Relaxed structures from a DFT study of N on O's site in ZrO2 (P21/c)

They can include metastable forms and reference structures, such as a clean host or a free molecule. Learned potentials proposed many of the starting structures, and made any amorphous part.

A periodic cell (NO47Zr24, charge +4, net moment 1 μB), relaxed in DD-RSH-CAM:
72
Lattice="6.0144 -5.2253 -5.2696 6.0144 5.2253 -5.2696 3.4302 0 10.5104" pbc="T T T"
O 8.512 0.855 -7.101
Zr 10.152 -0.297 -6.78
Zr 7.345 2.378 -6.387
O 9.013 -1.863 -5.936
O 10.786 1.278 -5.335
O 6.285 -1.301 -5.153
O 11.41 -1.242 -5.193
O 6.154 3.911 -5.161
O 8.014 1.821 -4.401
Zr 9.99 -2.316 -4.124
Zr 9.715 2.862 -4.14
Zr 6.943 0.184 -3.753
Zr 12.112 0.235 -3.769
O 8.784 -0.715 -3.552
O 8.045 -3.308 -3.371
O 5.369 1.317 -2.754
O 10.537 1.352 -2.739
O 5.411 -3.986 -2.639
O 11.033 -1.318 -2.56
O 5.748 -1.365 -2.525
O 5.783 3.86 -2.533
N 8.142 -3.44 -2.08
O 12.919 0.969 -1.955
O 7.663 0.76 -1.782
O 2.483 0.905 -1.798
Zr 9.491 -0.098 -1.659
Zr 14.528 -0.254 -1.579
Zr 4.188 -0.163 -1.549
O 8.309 -2.283 -1.408
Zr 6.515 2.356 -1.119
Zr 6.13 -2.783 -1.034
O 8.195 3.573 -0.833
O 3.021 -1.706 -0.747
O 10.15 1.287 -0.159
O 4.92 1.292 -0.113
O 10.326 -1.289 0.019
O 5.33 -1.269 0.106
O 7.248 -3.563 0.556
O 12.511 1.625 0.732
O 7.268 1.731 0.742
Zr 8.962 -2.5 1.068
Zr 8.969 2.825 1.075
Zr 0.732 0 1.512
Zr 6.103 0.234 1.494
Zr 11.199 0.209 1.471
O 7.754 -0.974 1.697
O 7.777 4.323 1.831
O 12.85 -1 1.892
O 2.549 -0.739 1.912
O 9.664 1.324 2.443
O 9.629 -3.874 2.456
O 4.583 1.365 2.506
O 10.066 -1.355 2.677
O 4.924 -1.347 2.745
O 10.078 3.872 2.744
O 6.865 0.889 3.361
Zr 8.536 -0.197 3.686
Zr 3.527 -0.276 3.767
Zr 10.713 -2.748 4.011
Zr 5.644 2.373 4.137
Zr 5.697 -2.84 4.16
O 7.385 -1.705 4.482
O 7.276 3.544 4.485
O 4.073 1.218 5.129
O 9.218 1.235 5.09
O 9.452 -3.962 5.18
O 4.545 -1.299 5.373
O 6.373 1.668 6.011
Zr 8.119 -2.376 6.338
Zr 8.047 2.749 6.342
Zr 5.198 0.171 6.789
O 6.881 -0.927 7.11

A periodic cell (NO47Zr24, charge +3), relaxed in DD-RSH-CAM:
72
Lattice="6.0144 -5.2253 -5.2696 6.0144 5.2253 -5.2696 3.4302 0 10.5104" pbc="T T T"
O 8.508 0.855 -7.094
Zr 10.157 -0.291 -6.759
Zr 7.348 2.384 -6.382
O 8.998 -1.857 -5.927
O 10.823 1.267 -5.362
O 6.273 -1.286 -5.164
O 11.385 -1.262 -5.175
O 6.168 3.933 -5.153
O 8.043 1.805 -4.419
Zr 9.756 2.863 -4.162
Zr 9.924 -2.356 -4.082
Zr 6.939 0.201 -3.751
Zr 12.092 0.223 -3.776
O 8.752 -0.737 -3.521
O 8.039 -3.365 -3.395
O 5.374 1.342 -2.754
O 5.368 -3.962 -2.689
O 10.524 1.34 -2.748
O 5.753 -1.347 -2.541
O 11.006 -1.339 -2.549
O 5.79 3.894 -2.516
N 8.112 -3.58 -2.001
O 12.895 0.952 -1.936
O 7.66 0.777 -1.78
O 2.487 0.908 -1.797
Zr 14.527 -0.244 -1.579
Zr 9.477 -0.119 -1.643
Zr 4.205 -0.173 -1.54
O 8.313 -2.318 -1.31
Zr 6.229 -2.815 -1.118
Zr 6.507 2.378 -1.105
O 3.026 -1.699 -0.757
O 8.182 3.596 -0.822
O 10.136 1.294 -0.166
O 4.912 1.287 -0.114
O 10.349 -1.269 0.031
O 5.353 -1.265 0.092
O 7.241 -3.58 0.61
O 12.492 1.642 0.734
O 7.271 1.731 0.739
Zr 8.947 -2.506 1.034
Zr 8.97 2.839 1.068
Zr 0.755 0.054 1.521
Zr 6.103 0.222 1.477
Zr 11.2 0.213 1.471
O 7.769 -0.963 1.691
O 7.767 4.313 1.841
O 12.852 -0.993 1.898
O 2.554 -0.773 1.897
O 9.624 -3.875 2.443
O 9.668 1.33 2.442
O 4.607 1.348 2.501
O 10.07 -1.353 2.673
O 4.925 -1.345 2.732
O 10.079 3.879 2.743
O 6.878 0.892 3.361
Zr 3.498 -0.227 3.739
Zr 8.541 -0.198 3.679
Zr 10.711 -2.746 4
Zr 5.655 2.369 4.135
Zr 5.679 -2.834 4.151
O 7.378 -1.707 4.466
O 7.284 3.548 4.489
O 4.11 1.228 5.137
O 9.223 1.248 5.09
O 9.435 -3.951 5.154
O 4.539 -1.288 5.372
O 6.397 1.673 6.016
Zr 8.115 -2.372 6.332
Zr 8.058 2.777 6.347
Zr 5.203 0.181 6.784
O 6.885 -0.922 7.105

A periodic cell (NO47Zr24, charge +2, net moment 1 μB), relaxed in DD-RSH-CAM:
72
Lattice="6.0144 -5.2253 -5.2696 6.0144 5.2253 -5.2696 3.4302 0 10.5104" pbc="T T T"
O 8.541 0.901 -7.131
Zr 10.208 -0.271 -6.803
Zr 7.358 2.381 -6.383
Zr 7.343 -2.823 -6.349
O 9.048 -1.737 -6.035
O 10.835 1.253 -5.379
O 11.387 -1.28 -5.17
O 6.213 3.966 -5.155
O 6.239 -1.273 -5.122
O 8.097 -3.523 -4.448
O 8.071 1.771 -4.426
Zr 9.827 -2.405 -4.16
Zr 9.743 2.885 -4.137
Zr 12.079 0.201 -3.766
Zr 6.925 0.208 -3.735
O 8.664 -0.853 -3.451
O 10.487 1.329 -2.751
O 5.384 1.354 -2.759
O 5.432 -3.915 -2.731
O 5.756 -1.331 -2.499
O 10.985 -1.339 -2.539
O 5.811 3.909 -2.519
O 12.836 0.897 -1.89
O 7.673 0.79 -1.775
O 2.524 0.918 -1.845
N 8.052 -3.721 -1.655
Zr 14.521 -0.235 -1.571
Zr 9.492 -0.117 -1.637
Zr 4.216 -0.166 -1.527
O 8.324 -2.458 -1.23
Zr 6.205 -2.798 -1.08
Zr 6.507 2.409 -1.109
O 8.2 3.583 -0.803
O 3.029 -1.682 -0.74
O 10.124 1.292 -0.159
O 4.943 1.288 -0.134
O 10.329 -1.271 0.054
O 5.345 -1.248 0.129
O 7.182 -3.486 0.761
O 7.274 1.746 0.76
O 12.442 1.687 0.76
Zr 8.966 -2.496 1.132
Zr 8.977 2.844 1.081
Zr 0.842 0.181 1.432
Zr 6.108 0.246 1.5
Zr 11.195 0.21 1.49
O 7.793 -0.922 1.726
O 12.889 -0.933 1.832
O 7.774 4.335 1.819
O 2.565 -0.805 1.936
O 9.638 -3.89 2.492
O 4.562 1.339 2.502
O 9.661 1.327 2.457
O 4.949 -1.36 2.743
O 10.09 -1.366 2.737
O 10.085 3.87 2.744
O 6.859 0.891 3.382
Zr 8.556 -0.213 3.698
Zr 3.521 -0.246 3.763
Zr 5.65 2.379 4.14
Zr 5.679 -2.837 4.161
O 7.363 -1.705 4.463
O 7.312 3.521 4.47
O 9.212 -3.965 5.11
O 9.237 1.264 5.093
O 4.136 1.224 5.178
O 4.55 -1.288 5.381
O 6.417 1.701 6.023
Zr 8.094 -2.38 6.338
Zr 8.088 2.815 6.347
Zr 5.222 0.207 6.794
O 6.898 -0.909 7.109

A periodic cell (NO47Zr24, charge +1), relaxed in DD-RSH-CAM:
72
Lattice="6.0144 -5.2253 -5.2696 6.0144 5.2253 -5.2696 3.4302 0 10.5104" pbc="T T T"
O 8.548 0.882 -7.138
Zr 10.201 -0.248 -6.762
Zr 7.355 2.381 -6.391
O 8.994 -1.805 -5.926
O 10.959 1.284 -5.439
O 6.254 -1.297 -5.161
O 6.186 3.888 -5.15
O 11.362 -1.251 -5.131
O 8.14 1.682 -4.549
Zr 9.819 2.834 -4.201
Zr 9.894 -2.346 -4.069
Zr 6.94 0.236 -3.763
Zr 12.113 0.255 -3.795
O 8.088 -3.523 -3.632
O 8.655 -0.856 -3.406
O 5.326 -3.913 -2.772
O 5.37 1.346 -2.774
O 10.575 1.361 -2.812
O 5.788 -1.318 -2.537
O 10.958 -1.327 -2.51
O 5.781 3.904 -2.486
N 7.951 -3.972 -2.248
O 12.934 0.999 -1.97
O 7.727 0.995 -1.925
O 2.515 0.931 -1.802
Zr 14.545 -0.235 -1.573
Zr 4.219 -0.202 -1.532
Zr 9.387 -0.181 -1.545
Zr 6.472 -2.795 -1.185
Zr 6.502 2.39 -1.115
O 3.027 -1.7 -0.798
O 8.128 -1.567 -0.752
O 8.148 3.637 -0.772
O 10.127 1.299 -0.184
O 4.93 1.296 -0.138
O 5.351 -1.256 0.104
O 10.508 -1.267 0.102
O 7.357 -3.648 0.541
O 12.489 1.639 0.698
O 7.315 1.671 0.698
Zr 8.948 -2.382 1.008
Zr 8.976 2.857 1.065
Zr 0.796 0.089 1.536
Zr 6.099 0.22 1.481
Zr 11.238 0.229 1.475
O 2.571 -0.963 1.833
O 7.721 -0.99 1.874
O 12.869 -0.993 1.91
O 7.735 4.268 1.88
O 9.66 -3.867 2.422
O 9.685 1.346 2.439
O 4.617 1.354 2.468
O 4.935 -1.317 2.744
O 10.077 -1.331 2.703
O 10.08 3.898 2.74
O 6.902 0.952 3.35
Zr 3.407 -0.215 3.664
Zr 8.521 -0.214 3.706
Zr 10.72 -2.76 4.001
Zr 5.66 -2.823 4.121
Zr 5.656 2.383 4.134
O 7.334 -1.672 4.507
O 7.287 3.584 4.513
O 9.414 -3.972 5.105
O 4.112 1.271 5.08
O 9.229 1.252 5.095
O 4.526 -1.281 5.391
O 6.42 1.659 6
Zr 8.065 2.798 6.347
Zr 8.111 -2.372 6.35
Zr 5.193 0.208 6.762
O 6.886 -0.923 7.118

A periodic cell (NO47Zr24, net moment 1 μB), relaxed in DD-RSH-CAM:
72
Lattice="6.0144 -5.2253 -5.2696 6.0144 5.2253 -5.2696 3.4302 0 10.5104" pbc="T T T"
O 8.548 0.9 -7.132
Zr 10.252 -0.216 -6.81
Zr 7.348 -2.824 -6.37
Zr 7.354 2.385 -6.379
O 9.052 -1.704 -6.047
O 10.94 1.274 -5.416
O 6.227 -1.276 -5.129
O 11.379 -1.265 -5.144
O 6.223 3.937 -5.147
O 8.125 -3.519 -4.473
O 8.119 1.699 -4.505
Zr 9.827 -2.383 -4.172
Zr 9.818 2.827 -4.176
Zr 12.079 0.225 -3.754
Zr 6.922 0.225 -3.745
O 8.621 -0.905 -3.422
O 5.342 -3.877 -2.777
O 10.516 1.33 -2.781
O 5.369 1.355 -2.775
O 5.783 -1.32 -2.503
O 10.946 -1.349 -2.514
O 5.806 3.901 -2.503
O 2.53 0.915 -1.851
O 7.693 0.914 -1.867
O 12.845 0.889 -1.869
N 7.723 -4.301 -1.838
Zr 14.548 -0.23 -1.557
Zr 4.223 -0.206 -1.533
Zr 9.388 -0.225 -1.546
Zr 6.441 -2.782 -1.098
Zr 6.496 2.4 -1.118
O 3.041 -1.712 -0.795
O 8.183 -1.708 -0.799
O 8.195 3.54 -0.794
O 10.088 1.267 -0.156
O 4.939 1.287 -0.148
O 10.51 -1.275 0.115
O 5.342 -1.242 0.129
O 7.222 -3.48 0.803
O 7.264 1.715 0.758
O 12.416 1.696 0.754
Zr 8.949 -2.398 1.082
Zr 8.965 2.836 1.086
Zr 0.917 0.217 1.508
Zr 6.07 0.23 1.512
Zr 11.212 0.217 1.505
O 2.625 -0.935 1.837
O 7.774 -0.89 1.826
O 12.911 -0.916 1.83
O 7.764 4.318 1.835
O 9.653 -3.884 2.475
O 4.502 1.332 2.489
O 9.657 1.342 2.472
O 4.977 -1.368 2.742
O 10.089 3.883 2.742
O 10.084 -1.345 2.751
O 6.829 0.905 3.394
Zr 3.445 -0.264 3.731
Zr 8.528 -0.224 3.717
Zr 5.646 -2.857 4.144
Zr 5.631 2.388 4.152
O 7.338 -1.715 4.464
O 7.327 3.518 4.468
O 9.232 -3.959 5.101
O 4.098 1.256 5.128
O 9.226 1.263 5.103
O 4.523 -1.29 5.39
O 6.409 1.703 6.026
Zr 8.099 2.836 6.342
Zr 8.094 -2.39 6.35
Zr 5.2 0.226 6.777
O 6.896 -0.903 7.098

A periodic cell (NO47Zr24, charge -1), relaxed in DD-RSH-CAM:
72
Lattice="6.0144 -5.2253 -5.2696 6.0144 5.2253 -5.2696 3.4302 0 10.5104" pbc="T T T"
O 8.546 0.899 -7.126
Zr 10.264 -0.214 -6.811
Zr 7.366 -2.843 -6.379
Zr 7.357 2.391 -6.368
O 9.059 -1.692 -6.055
O 10.949 1.264 -5.407
O 6.23 -1.272 -5.139
O 11.385 -1.273 -5.137
O 6.217 3.935 -5.142
O 8.15 -3.527 -4.545
O 8.129 1.692 -4.503
Zr 9.824 -2.392 -4.179
Zr 9.841 2.832 -4.179
Zr 12.087 0.23 -3.751
Zr 6.929 0.216 -3.745
O 8.623 -0.921 -3.417
O 5.292 -3.887 -2.795
O 5.374 1.33 -2.784
O 10.521 1.335 -2.781
O 5.796 -1.342 -2.518
O 10.949 -1.343 -2.509
O 5.777 3.859 -2.501
N 7.687 -4.313 -1.866
O 2.552 0.91 -1.873
O 7.696 0.905 -1.874
O 12.842 0.899 -1.861
Zr 4.246 -0.232 -1.538
Zr 9.392 -0.229 -1.54
Zr 14.552 -0.222 -1.54
Zr 6.521 -2.872 -1.134
Zr 6.5 2.384 -1.115
O 3.044 -1.716 -0.798
O 8.198 -1.67 -0.76
O 8.207 3.479 -0.789
O 4.941 1.281 -0.158
O 10.088 1.266 -0.156
O 10.533 -1.269 0.118
O 5.338 -1.238 0.133
O 7.243 -3.483 0.818
O 7.26 1.7 0.769
O 12.405 1.709 0.752
Zr 8.959 -2.383 1.084
Zr 8.961 2.834 1.084
Zr 6.06 0.212 1.518
Zr 11.222 0.224 1.506
Zr 0.946 0.25 1.577
O 2.62 -0.942 1.829
O 7.773 -0.896 1.846
O 12.908 -0.915 1.824
O 7.768 4.322 1.837
O 9.664 -3.888 2.474
O 4.532 1.346 2.473
O 9.661 1.343 2.475
O 4.962 -1.358 2.742
O 10.089 -1.344 2.744
O 10.088 3.886 2.754
O 6.841 0.909 3.4
Zr 3.329 -0.202 3.709
Zr 8.532 -0.226 3.715
Zr 5.626 -2.828 4.141
Zr 5.635 2.381 4.148
O 7.333 -1.706 4.464
O 7.329 3.521 4.466
O 9.229 -3.941 5.095
O 4.093 1.279 5.125
O 9.231 1.263 5.104
O 4.509 -1.282 5.406
O 6.414 1.696 6.019
Zr 8.1 -2.397 6.345
Zr 8.108 2.84 6.344
Zr 5.205 0.22 6.768
O 6.899 -0.914 7.095

A periodic cell (NO47Zr24, charge +3, net moment 2 μB), relaxed in DD-RSH-CAM:
72
Lattice="6.0144 -5.2253 -5.2696 6.0144 5.2253 -5.2696 3.4302 0 10.5104" pbc="T T T"
O 8.563 0.892 -7.138
Zr 10.195 -0.247 -6.781
Zr 7.346 2.356 -6.399
O 9.008 -1.804 -5.931
O 10.873 1.318 -5.37
O 11.404 -1.219 -5.175
O 6.15 3.855 -5.171
O 6.261 -1.334 -5.145
O 8.088 1.714 -4.502
Zr 9.757 2.813 -4.16
Zr 10.008 -2.292 -4.135
Zr 6.929 0.199 -3.757
Zr 12.104 0.266 -3.771
O 8.068 -3.45 -3.609
O 8.675 -0.881 -3.427
O 5.356 1.311 -2.77
O 10.555 1.354 -2.771
O 5.47 -3.972 -2.677
O 5.757 -1.335 -2.528
O 10.995 -1.315 -2.532
O 5.779 3.849 -2.525
N 8.057 -3.677 -2.387
O 12.944 1.003 -1.98
O 7.723 0.949 -1.913
O 2.506 0.932 -1.808
Zr 14.523 -0.253 -1.591
Zr 9.393 -0.201 -1.554
Zr 4.182 -0.188 -1.54
Zr 6.52 2.354 -1.131
Zr 6.328 -2.689 -1.034
O 8.102 -1.614 -0.771
O 8.165 3.618 -0.789
O 2.993 -1.682 -0.742
O 10.136 1.269 -0.159
O 4.93 1.302 -0.129
O 5.33 -1.268 0.12
O 10.485 -1.302 0.086
O 7.333 -3.666 0.519
O 12.519 1.596 0.708
O 7.303 1.669 0.705
Zr 8.934 -2.399 1.018
Zr 8.964 2.824 1.082
Zr 0.718 -0.065 1.479
Zr 6.102 0.234 1.506
Zr 11.223 0.203 1.476
O 7.699 -1.007 1.866
O 12.875 -1.002 1.907
O 2.532 -0.841 1.903
O 7.737 4.265 1.868
O 9.646 -3.877 2.43
O 9.678 1.328 2.448
O 4.574 1.362 2.473
O 10.065 -1.332 2.697
O 10.073 3.88 2.74
O 4.923 -1.345 2.759
O 6.872 0.931 3.352
Zr 8.507 -0.228 3.707
Zr 3.512 -0.296 3.757
Zr 10.709 -2.753 3.992
Zr 5.676 -2.866 4.149
Zr 5.638 2.386 4.131
O 7.338 -1.686 4.536
O 7.271 3.556 4.503
O 9.441 -4.004 5.138
O 4.067 1.236 5.07
O 9.219 1.22 5.096
O 4.523 -1.3 5.379
O 6.378 1.636 5.997
Zr 8.021 2.734 6.339
Zr 8.106 -2.388 6.36
Zr 5.173 0.185 6.783
O 6.858 -0.952 7.137

A periodic cell (NO47Zr24, charge +3, net moment 2 μB), relaxed in HSE06:
72
Lattice="6.0144 -5.2253 -5.2696 6.0144 5.2253 -5.2696 3.4302 0 10.5104" pbc="T T T"
O 8.54 0.861 -7.106
Zr 10.201 -0.246 -6.783
Zr 7.34 2.357 -6.396
O 9.019 -1.822 -5.949
O 10.862 1.309 -5.361
O 6.284 -1.33 -5.156
O 11.421 -1.225 -5.184
O 6.17 3.861 -5.186
O 8.065 1.744 -4.468
Zr 9.759 2.812 -4.163
Zr 10.015 -2.296 -4.142
Zr 6.925 0.194 -3.754
Zr 12.1 0.26 -3.766
O 8.051 -3.419 -3.583
O 8.692 -0.866 -3.456
O 5.339 1.31 -2.757
O 10.536 1.355 -2.76
O 5.453 -3.969 -2.668
O 5.777 -1.339 -2.538
O 11.015 -1.314 -2.541
O 5.797 3.844 -2.53
N 8.042 -3.703 -2.366
O 7.706 0.922 -1.883
O 12.924 0.978 -1.949
O 2.482 0.902 -1.776
Zr 9.4 -0.201 -1.559
Zr 14.534 -0.248 -1.594
Zr 4.184 -0.188 -1.541
Zr 6.513 2.354 -1.13
Zr 6.328 -2.694 -1.033
O 3.014 -1.716 -0.775
O 8.12 -1.643 -0.805
O 8.171 3.615 -0.819
O 4.911 1.299 -0.119
O 10.112 1.272 -0.148
O 5.339 -1.261 0.114
O 10.505 -1.296 0.073
O 7.327 -3.656 0.538
O 12.499 1.623 0.739
O 7.281 1.696 0.733
Zr 8.943 -2.403 1.012
Zr 8.968 2.826 1.078
Zr 0.72 -0.056 1.478
Zr 6.093 0.23 1.509
Zr 11.216 0.203 1.479
O 7.716 -0.987 1.839
O 7.755 4.288 1.843
O 12.899 -0.971 1.878
O 2.552 -0.81 1.866
O 9.628 -3.878 2.442
O 9.657 1.327 2.462
O 4.554 1.364 2.484
O 4.937 -1.344 2.746
O 10.083 -1.336 2.679
O 10.092 3.875 2.728
O 6.849 0.901 3.384
Zr 3.517 -0.286 3.746
Zr 8.515 -0.227 3.704
Zr 10.706 -2.754 3.997
Zr 5.634 2.391 4.136
Zr 5.669 -2.862 4.154
O 7.36 -1.715 4.507
O 7.294 3.533 4.476
O 4.05 1.237 5.083
O 9.202 1.219 5.113
O 9.417 -3.994 5.151
O 4.543 -1.301 5.366
O 6.355 1.67 6.03
Zr 8.031 2.734 6.337
Zr 8.115 -2.393 6.356
Zr 5.17 0.183 6.785
O 6.876 -0.931 7.108
